Relaxed structures: Ga8P5As3

One point defect at a time was put into Ga8P5As3: P vacancy (site 2 of 5); P vacancy (site 4 of 5). The perfect cell has 48 atoms. Its lattice was held, and the atoms relaxed.

Ga8P5As3 (R3m), relaxed in r2SCAN+D3(BJ):
{"group": "R3m", "cell": {"a": 3.894, "c": 76.303}, "sites": [["As", "3a", 0, 0, 0.3438], ["As", "3a", 0, 0, 0.7202], ["As", "3a", 0, 0, 0.9674], ["Ga", "3a", 0, 0, 0.1263], ["Ga", "3a", 0, 0, 0.2487], ["Ga", "3a", 0, 0, 0.3757], ["Ga", "3a", 0, 0, 0.5004], ["Ga", "3a", 0, 0, 0.6228], ["Ga", "3a", 0, 0, 0.7522], ["Ga", "3a", 0, 0, 0.8746], ["Ga", "3a", 0, 0, 0.9992], ["P", "3a", 0, 0, 0.0954], ["P", "3a", 0, 0, 0.2179], ["P", "3a", 0, 0, 0.4696], ["P", "3a", 0, 0, 0.592], ["P", "3a", 0, 0, 0.8437]]}

A neutral P vacancy (site 2 of 5) in Ga8P5As3 (R3m), 48-atom cell, relaxed in r2SCAN:
47
Lattice="0 -6.7743 0 5.8667 3.3871 0 -1.9556 1.129 25.5602" pbc="T T T"
Ga 1.916 -3.364 0.109
Ga 5.829 -3.354 0.115
Ga 3.863 0.016 0.115
As 1.902 -3.356 2.569
As 3.826 0.018 2.577
As -0.059 0.065 2.577
Ga 3.873 2.28 3.423
Ga -0.066 -4.435 3.473
Ga 1.852 -1.112 3.473
P 3.836 2.301 5.787
P -0.098 -4.395 5.854
P 1.801 -1.104 5.854
Ga 3.809 -2.211 6.488
Ga 1.864 1.194 6.488
Ga -0.182 -2.153 6.904
P 3.974 -2.238 8.826
P 1.97 1.065 8.826
Ga 0.021 -0.241 9.374
Ga 4.13 0.102 9.374
Ga 2.331 -3.604 9.716
P 0.053 -0.08 11.812
P 4.007 -0.006 11.812
P 2.01 -3.419 11.986
Ga 0.026 -4.589 12.636
Ga 2.031 -1.115 12.636
Ga 4.014 2.199 12.704
P 0.033 -4.55 15.027
P 2.001 -1.141 15.027
P 3.952 2.235 15.067
Ga 0.046 -2.285 15.815
Ga 3.946 -2.272 15.829
Ga 1.985 1.106 15.829
P 0.022 -2.271 18.2
P 3.926 -2.266 18.207
P 1.97 1.12 18.207
Ga 1.97 -3.396 18.989
Ga 0.012 -0.01 18.984
Ga 3.926 -0.005 18.984
As 1.947 -3.382 21.455
As -0.013 0.004 21.453
As 3.901 0.009 21.453
Ga -0.013 -4.509 22.327
Ga 1.943 -1.121 22.327
Ga 3.897 2.266 22.341
As -0.036 -4.494 24.788
As 1.918 -1.109 24.788
As 3.869 2.282 24.808

A neutral P vacancy (site 2 of 5) in Ga8P5As3 (R3m), 48-atom cell, relaxed in PBEsol:
47
Lattice="0 -6.761 0 5.8552 3.3805 0 -1.9517 1.1268 25.5033" pbc="T T T"
Ga 1.916 -3.36 0.115
Ga 5.821 -3.347 0.123
Ga 3.858 0.013 0.123
As 1.905 -3.353 2.573
As 3.818 0.014 2.583
As -0.055 0.067 2.583
Ga 3.872 2.272 3.431
Ga -0.062 -4.423 3.484
Ga 1.848 -1.115 3.484
P 3.835 2.293 5.791
P -0.097 -4.379 5.858
P 1.792 -1.107 5.858
Ga 3.801 -2.205 6.482
Ga 1.859 1.191 6.482
Ga -0.181 -2.149 6.925
P 3.98 -2.228 8.815
P 1.968 1.048 8.815
Ga 0.017 -0.271 9.341
Ga 4.146 0.121 9.341
Ga 2.315 -3.59 9.686
P 0.048 -0.079 11.77
P 3.996 -0.002 11.77
P 2 -3.408 11.96
Ga 0.019 -4.579 12.596
Ga 2.024 -1.107 12.596
Ga 4.002 2.197 12.665
P 0.028 -4.54 14.983
P 1.994 -1.135 14.983
P 3.939 2.233 15.026
Ga 0.043 -2.278 15.767
Ga 3.933 -2.265 15.784
Ga 1.976 1.107 15.784
P 0.02 -2.265 18.149
P 3.916 -2.26 18.159
P 1.964 1.119 18.159
Ga 1.965 -3.388 18.938
Ga 0.01 -0.01 18.932
Ga 3.917 -0.004 18.932
As 1.944 -3.376 21.401
As -0.013 0.003 21.399
As 3.895 0.01 21.399
Ga -0.013 -4.501 22.276
Ga 1.94 -1.119 22.276
Ga 3.89 2.261 22.293
As -0.033 -4.487 24.734
As 1.917 -1.108 24.734
As 3.863 2.277 24.757

A neutral P vacancy (site 2 of 5) in Ga8P5As3 (R3m), 48-atom cell, relaxed in r2SCAN+D3(BJ):
47
Lattice="0 -6.7438 0 5.8403 3.3719 0 -1.9468 1.124 25.4343" pbc="T T T"
Ga 1.911 -3.351 0.111
Ga 5.806 -3.34 0.118
Ga 3.848 0.014 0.118
As 1.899 -3.344 2.56
As 3.81 0.015 2.568
As -0.055 0.065 2.568
Ga 3.862 2.266 3.413
Ga -0.062 -4.414 3.462
Ga 1.845 -1.111 3.462
P -0.095 -4.369 5.832
P 1.789 -1.105 5.832
P 3.828 2.286 5.767
Ga 3.793 -2.201 6.453
Ga 1.856 1.187 6.453
Ga -0.181 -2.144 6.908
P 3.96 -2.23 8.782
P 1.964 1.058 8.782
Ga 0.024 -0.25 9.318
Ga 4.122 0.105 9.318
Ga 2.311 -3.582 9.664
P 0.048 -0.079 11.745
P 3.986 -0.002 11.745
P 1.992 -3.398 11.925
Ga 0.019 -4.568 12.568
Ga 2.019 -1.105 12.568
Ga 3.99 2.192 12.635
P 0.028 -4.528 14.948
P 1.989 -1.132 14.948
P 3.93 2.227 14.989
Ga 0.042 -2.272 15.732
Ga 3.924 -2.26 15.748
Ga 1.972 1.104 15.748
P 0.02 -2.259 18.107
P 3.906 -2.255 18.116
P 1.959 1.116 18.116
Ga 1.96 -3.379 18.894
Ga 0.01 -0.01 18.889
Ga 3.907 -0.004 18.889
As 1.939 -3.367 21.348
As -0.012 0.003 21.346
As 3.885 0.009 21.346
Ga -0.012 -4.49 22.218
Ga 1.935 -1.116 22.218
Ga 3.88 2.256 22.233
As -0.033 -4.475 24.666
As 1.912 -1.105 24.666
As 3.854 2.271 24.688

A neutral P vacancy (site 4 of 5) in Ga8P5As3 (R3m), 48-atom cell, relaxed in r2SCAN:
47
Lattice="0 -6.7743 0 5.8667 3.3871 0 -1.9556 1.129 25.5602" pbc="T T T"
Ga 1.962 -3.395 0.042
Ga 0.01 -0.001 0.042
Ga 3.919 -0.005 0.048
As 1.936 -3.379 2.504
As -0.017 0.013 2.504
As 3.895 0.009 2.507
Ga -0.021 -4.504 3.394
Ga 1.935 -1.118 3.382
Ga 3.891 2.27 3.382
P -0.044 -4.491 5.77
P 1.916 -1.105 5.754
P 3.871 2.28 5.754
Ga -0.041 -2.224 6.545
Ga 3.861 -2.239 6.545
Ga 1.913 1.154 6.541
P -0.06 -2.2 8.924
P 3.831 -2.236 8.924
P 1.902 1.16 8.918
Ga 1.858 -3.369 9.721
Ga 3.871 0.023 9.677
Ga -0.065 0.076 9.721
P 3.838 0.042 12.044
P 1.807 -3.363 12.108
P -0.095 0.117 12.108
Ga 1.867 -1.066 12.746
Ga 3.812 2.303 12.746
Ga -0.177 -4.414 13.151
P 1.977 -1.195 15.084
P 3.979 2.272 15.084
Ga 0.029 -2.504 15.63
Ga 4.139 -2.16 15.63
Ga 2.335 0.91 15.979
P 0.058 -2.342 18.069
P 4.013 -2.266 18.069
P 2.016 1.094 18.25
Ga 2.037 -3.374 18.889
Ga 0.029 -0.078 18.889
Ga 4.02 -0.063 18.964
As 2.001 -3.399 21.37
As 0.033 -0.034 21.37
As 3.951 -0.023 21.417
Ga 0.048 -4.544 22.252
Ga 1.982 -1.153 22.269
Ga 3.945 2.247 22.269
As 0.016 -4.525 24.72
As 1.964 -1.134 24.73
As 3.92 2.254 24.73

A neutral P vacancy (site 4 of 5) in Ga8P5As3 (R3m), 48-atom cell, relaxed in PBEsol:
47
Lattice="0 -6.761 0 5.8552 3.3805 0 -1.9517 1.1268 25.5033" pbc="T T T"
Ga 1.957 -3.389 0.043
Ga 0.01 0 0.043
Ga 3.91 -0.004 0.05
As 1.932 -3.373 2.503
As -0.016 0.014 2.503
As 3.888 0.009 2.506
Ga -0.021 -4.495 3.398
Ga 1.931 -1.116 3.384
Ga 3.884 2.266 3.384
P -0.043 -4.482 5.771
P 1.914 -1.104 5.751
P 3.865 2.275 5.751
Ga -0.039 -2.22 6.542
Ga 3.854 -2.237 6.542
Ga 1.912 1.15 6.536
P -0.057 -2.194 8.916
P 3.823 -2.234 8.916
P 1.903 1.155 8.909
Ga 1.853 -3.365 9.711
Ga 3.869 0.02 9.666
Ga -0.062 0.077 9.711
P 3.835 0.04 12.029
P 1.796 -3.36 12.092
P -0.096 0.125 12.092
Ga 1.86 -1.064 12.721
Ga 3.803 2.301 12.721
Ga -0.177 -4.405 13.149
P 1.974 -1.208 15.053
P 3.985 2.276 15.053
Ga 0.022 -2.531 15.575
Ga 4.155 -2.134 15.575
Ga 2.318 0.916 15.926
P 0.055 -2.34 18.006
P 4.006 -2.258 18.006
P 2.008 1.094 18.202
Ga 2.033 -3.363 18.827
Ga 0.026 -0.079 18.827
Ga 4.01 -0.062 18.906
As 1.996 -3.389 21.306
As 0.029 -0.034 21.306
As 3.939 -0.02 21.357
Ga 0.047 -4.534 22.189
Ga 1.974 -1.149 22.213
Ga 3.934 2.245 22.213
As 0.016 -4.516 24.656
As 1.959 -1.131 24.671
As 3.911 2.25 24.671

A neutral P vacancy (site 4 of 5) in Ga8P5As3 (R3m), 48-atom cell, relaxed in r2SCAN+D3(BJ):
47
Lattice="0 -6.7438 0 5.8403 3.3719 0 -1.9468 1.124 25.4343" pbc="T T T"
Ga 1.952 -3.38 0.041
Ga 0.01 -0.001 0.041
Ga 3.901 -0.004 0.047
As 1.928 -3.365 2.491
As -0.015 0.013 2.491
As 3.879 0.009 2.494
Ga -0.02 -4.484 3.38
Ga 1.927 -1.114 3.366
Ga 3.875 2.26 3.366
P -0.042 -4.472 5.746
P 1.91 -1.101 5.728
P 3.855 2.269 5.728
Ga -0.038 -2.215 6.517
Ga 3.846 -2.231 6.517
Ga 1.908 1.147 6.512
P -0.056 -2.189 8.886
P 3.815 -2.228 8.886
P 1.899 1.152 8.879
Ga 3.86 0.019 9.636
Ga 1.85 -3.357 9.68
Ga -0.061 0.077 9.68
P 3.829 0.037 11.994
P 1.793 -3.353 12.056
P -0.093 0.124 12.056
Ga 1.858 -1.062 12.681
Ga 3.796 2.294 12.681
Ga -0.177 -4.394 13.124
P 1.967 -1.193 15.01
P 3.963 2.265 15.01
Ga 0.026 -2.503 15.544
Ga 4.128 -2.143 15.544
Ga 2.313 0.912 15.891
P 0.054 -2.333 17.97
P 3.994 -2.252 17.97
P 2 1.093 18.155
Ga 2.027 -3.355 18.789
Ga 0.026 -0.078 18.789
Ga 3.997 -0.06 18.865
As 1.991 -3.381 21.257
As 0.03 -0.034 21.257
As 3.93 -0.021 21.306
Ga 0.046 -4.523 22.136
Ga 1.97 -1.146 22.157
Ga 3.924 2.238 22.157
As 0.016 -4.505 24.593
As 1.954 -1.129 24.605
As 3.902 2.244 24.605
